Relaxed structures: SnF2

One point defect at a time was put into SnF2: Sn vacancy; Cu interstitial. The perfect cell has 24 atoms. Its lattice was held, and the atoms relaxed.

SnF2 (P212121), relaxed in LDA (VASP) (doubtful):
{"group": "P2_12_12_1", "cell": {"a": 4.501, "b": 5.172, "c": 7.97}, "sites": [["F", "4a", 0.0476, 0.3949, 0.0395], ["F", "4a", 0.0709, 0.7989, 0.811], ["Sn", "4a", 0.1995, 0.986, 0.1214]]}

A neutral Cu interstitial in SnF2 (P212121), 24-atom cell, relaxed in LDA (VASP):
25
Lattice="-4.5015 5.1721 0 -4.5015 -5.1721 0 4.5015 0 7.9701" pbc="T T T"
F -6.511 0.955 0.131
F -4.213 2.25 0.412
Sn -3.575 0.113 0.844
F -2.035 -1.686 1.174
Sn -8.154 -0.01 1.205
F -4.438 -3.118 1.405
F -6.22 -1.274 1.498
F -2.368 1.269 2.189
F -2.577 -4.319 2.947
Sn -0.907 -2.78 3.037
F -4.344 -0.16 3.129
Sn -1.049 2.779 3.091
F -0.435 -0.157 3.404
F -3.059 3.342 3.836
F -2.548 -1.757 4.056
Sn -2.792 0.302 4.726
Sn 0.985 0.08 5.013
F -0.859 -3.617 5.103
Cu 0.271 2.516 5.29
F -0.906 -0.66 5.88
F -3.808 -0.848 6.151
F 0.762 -2.592 6.912
Sn -1.372 -2.641 6.992
Sn -1.523 2.785 7.168
F 2.824 0.375 7.624
